Relaxed structures: ZnHgSeTe

In ZnHgSeTe, every Hg atom was replaced by Be or Pb. Each began in the structure of ZnHgSeTe, and the atoms and the lattice relaxed within its symmetry.

ZnPbSeTe (P3m1), held on the lattice of ZnHgSeTe, relaxed in PBE:
{"group": "P3m1", "cell": {"a": 4.364, "c": 7.275}, "sites": [["Pb", "1a", 0, 0, 0.5332], ["Se", "1a", 0, 0, 0.9431], ["Te", "1c", "2/3", "1/3", 0.3187], ["Zn", "1c", "2/3", "1/3", 0.9567]]}
